Relaxed structures: ScAlO3

The amount of Ta in ScAlO3 was varied, by putting it in place of one Al atom in cells of 40 and 20 atoms. In each cell the atoms and the lattice relaxed.

ScAlO3 (Pnma), relaxed in LDA (Quantum ESPRESSO):
{"group": "Pnma", "cell": {"a": 5.185, "b": 7.13, "c": 4.874}, "sites": [["Al", "4a", 0, 0, 0], ["O", "4c", 0.0452, 0.75, 0.123], ["O", "8d", 0.1939, 0.5625, 0.6898], ["Sc", "4c", 0.072, 0.25, 0.4772]]}

Ta substituting for Al in ScAlO3 (Pnma), 12.5% Ta, spin-polarized, relaxed in HSE06 (our DFT code):
40
Lattice="-5.2756 0.0163 -5.0101 5.2502 0.0204 -4.9835 -0.0029 -7.2463 0.0268" pbc="T T T"
O 0.249 -1.884 -9.256
O -1.073 -4.119 -8.484
O -1.019 -6.844 -8.197
Sc 0.351 -5.386 -7.561
Sc -0.411 -1.768 -7.311
O -2.911 -5.388 -6.86
O 2.374 -5.395 -6.859
O 1.001 -3.17 -6.518
O 0.998 -0.436 -6.522
O -1.598 -3.164 -5.971
O 3.564 -0.466 -6.009
O 3.622 -3.124 -5.924
O -1.69 -0.433 -5.893
O -0.247 -5.418 -5.559
Sc -2.99 -1.875 -5.06
Sc 2.218 -1.791 -5.079
Al -0.014 -3.605 -4.983
Al -0.013 0.018 -4.997
Sc -2.246 -5.419 -4.888
Sc 2.962 -5.335 -4.907
O 0.219 -1.792 -4.408
O 1.662 -6.777 -4.074
O -3.592 -6.744 -3.958
O -3.65 -4.086 -4.043
O 1.57 -4.045 -3.995
O -1.026 -6.773 -3.445
O -1.029 -4.04 -3.449
O -2.402 -1.815 -3.108
O 2.883 -1.821 -3.107
Sc 0.383 -5.441 -2.656
Al -2.639 -3.615 -2.492
Al 2.624 -3.613 -2.478
Al -2.638 0.008 -2.505
Al 2.625 0.01 -2.492
Sc -0.379 -1.823 -2.406
O 0.991 -0.366 -1.77
O 1.045 -3.091 -1.483
O -0.277 -5.325 -0.711
Al -0.001 -3.623 0.013
Ta 0 0 0

Ta substituting for Al in ScAlO3 (Pnma), 12.5% Ta, spin-polarized, relaxed in PBEsol (our DFT code):
40
Lattice="-5.2844 0.0157 -5.0031 5.2601 0.0253 -4.9776 -0.0067 -7.2318 0.03" pbc="T T T"
O 0.246 -1.861 -9.243
O -1.072 -4.104 -8.468
O -1.016 -6.835 -8.194
Sc 0.361 -5.371 -7.554
Sc -0.417 -1.766 -7.297
O 2.38 -5.383 -6.85
O -2.915 -5.379 -6.849
O 1 -3.161 -6.516
O 1 -0.43 -6.525
O -1.603 -3.155 -5.96
O 3.576 -0.456 -5.983
O 3.625 -3.115 -5.906
O -1.695 -0.424 -5.88
O -0.25 -5.405 -5.549
Sc -3 -1.868 -5.05
Sc 2.216 -1.785 -5.066
Al -0.016 -3.595 -4.975
Al -0.012 0.021 -4.99
Sc -2.247 -5.406 -4.884
Sc 2.969 -5.322 -4.901
O 0.219 -1.785 -4.402
O 1.664 -6.767 -4.07
O -3.607 -6.735 -3.968
O -3.656 -4.075 -4.045
O 1.572 -4.036 -3.99
O -1.031 -6.761 -3.426
O -1.031 -4.03 -3.435
O -2.411 -1.808 -3.101
O 2.884 -1.811 -3.102
Sc 0.386 -5.424 -2.654
Al -2.646 -3.608 -2.487
Al 2.627 -3.603 -2.474
Al -2.642 0.008 -2.502
Al 2.63 0.013 -2.489
Sc -0.392 -1.82 -2.396
O 0.985 -0.355 -1.757
O 1.041 -3.087 -1.483
O -0.277 -5.33 -0.707
Al -0.003 -3.616 0.015
Ta 0 0 0

Ta substituting for Al in ScAlO3 (Pnma), 12.5% Ta, spin-polarized, relaxed in r2SCAN (our DFT code):
40
Lattice="-5.288 0.0174 -5.0096 5.2689 0.0266 -4.9896 -0.0064 -7.2441 0.0321" pbc="T T T"
O 0.244 -1.872 -9.262
O -1.07 -4.102 -8.483
O -1.029 -6.836 -8.21
Sc 0.359 -5.378 -7.561
Sc -0.411 -1.771 -7.31
O -2.911 -5.385 -6.865
O 2.39 -5.389 -6.868
O 1.006 -3.171 -6.523
O 1.002 -0.422 -6.535
O -1.602 -3.164 -5.97
O 3.574 -0.446 -6
O 3.636 -3.12 -5.925
O -1.686 -0.42 -5.897
O -0.243 -5.412 -5.549
Sc -3.001 -1.86 -5.059
Sc 2.225 -1.788 -5.076
Al -0.013 -3.6 -4.984
Al -0.01 0.022 -5
Sc -2.25 -5.412 -4.891
Sc 2.976 -5.34 -4.908
O 0.217 -1.788 -4.418
O 1.66 -6.78 -4.07
O -3.599 -6.755 -3.967
O -3.661 -4.081 -4.042
O 1.576 -4.036 -3.997
O -1.027 -6.778 -3.432
O -1.032 -4.029 -3.444
O -2.416 -1.811 -3.099
O 2.885 -1.815 -3.102
Sc 0.385 -5.43 -2.657
Al -2.647 -3.613 -2.489
Al 2.631 -3.609 -2.479
Al -2.644 0.009 -2.505
Al 2.634 0.013 -2.495
Sc -0.384 -1.822 -2.406
O 1.004 -0.364 -1.757
O 1.045 -3.098 -1.484
O -0.269 -5.329 -0.705
Al -0.003 -3.622 0.016
Ta 0 0 0

Ta substituting for Al in ScAlO3 (Pnma), 25% Ta, relaxed in HSE06 (our DFT code):
20
Lattice="0.0084 -0.1134 4.992 5.4364 -0.0557 0.0084 -0.0762 7.1821 -0.1656" pbc="T T T"
Al -0.038 3.591 -0.083
Ta 0 0 0
Sc 3.053 1.799 -0.007
O 0.268 5.313 0.597
O 1.846 0.31 0.903
O 1.615 3.055 0.873
O 4.329 3.026 1.421
O 4.348 0.294 1.693
O 2.94 5.26 1.784
Sc 0.393 1.728 2.222
Al 2.684 3.506 2.417
Al 2.722 -0.085 2.5
Sc 4.976 5.285 2.613
O 2.429 1.753 3.051
O 1.021 6.719 3.142
O 1.04 3.987 3.414
O 3.523 6.703 3.932
O 3.753 3.958 3.962
O 5.101 1.7 4.238
Sc 2.315 5.214 4.842

Ta substituting for Al in ScAlO3 (Pnma), 25% Ta, relaxed in PBEsol (our DFT code):
20
Lattice="0.0147 -0.1042 4.9831 5.4306 -0.043 0.0154 -0.0595 7.1812 -0.1521" pbc="T T T"
Al -0.03 3.591 -0.076
Ta 0 0 0
Sc 3.063 1.807 0.007
O 0.272 5.322 0.6
O 1.83 0.332 0.904
O 1.625 3.07 0.873
O 4.337 3.039 1.438
O 4.345 0.322 1.689
O 2.95 5.277 1.784
Sc 0.41 1.735 2.224
Al 2.693 3.517 2.423
Al 2.723 -0.074 2.499
Sc 4.976 5.299 2.623
O 2.436 1.757 3.062
O 1.041 6.712 3.158
O 1.049 3.995 3.408
O 3.556 6.702 3.943
O 3.761 3.964 3.974
O 5.113 1.712 4.246
Sc 2.323 5.227 4.839

Ta substituting for Al in ScAlO3 (Pnma), 25% Ta, relaxed in r2SCAN (our DFT code):
20
Lattice="0.0072 -0.1128 4.9956 5.4439 -0.0504 0.0072 -0.0692 7.1891 -0.1646" pbc="T T T"
Al -0.035 3.595 -0.082
Ta 0 0 0
Sc 3.062 1.805 -0.007
O 0.267 5.32 0.59
O 1.841 0.312 0.903
O 1.622 3.069 0.869
O 4.34 3.041 1.426
O 4.351 0.296 1.688
O 2.939 5.272 1.79
Sc 0.398 1.734 2.228
Al 2.691 3.513 2.419
Al 2.726 -0.082 2.501
Sc 4.984 5.292 2.61
O 2.443 1.754 3.048
O 1.031 6.73 3.15
O 1.042 3.985 3.412
O 3.541 6.714 3.935
O 3.76 3.957 3.969
O 5.115 1.706 4.249
Sc 2.32 5.221 4.846

Ta substituting for Al in ScAlO3 (Pnma), 25% Ta, relaxed in LDA (Quantum ESPRESSO):
20
Lattice="0.0151 -0.1028 4.9415 5.3908 -0.0403 0.0159 -0.0561 7.1104 -0.1503" pbc="T T T"
Al -0.028 3.555 -0.075
Ta 0 0 0
Sc 3.048 1.79 0.009
O 0.271 5.266 0.599
O 1.818 0.331 0.894
O 1.616 3.044 0.861
O 4.309 3.013 1.433
O 4.316 0.323 1.682
O 2.931 5.228 1.769
Sc 0.416 1.72 2.209
Al 2.675 3.484 2.404
Al 2.703 -0.072 2.479
Sc 4.934 5.248 2.598
O 2.419 1.739 3.038
O 1.034 6.645 3.125
O 1.041 3.955 3.374
O 3.733 3.923 3.946
O 3.532 6.636 3.913
O 5.079 1.701 4.208
Sc 2.301 5.177 4.798
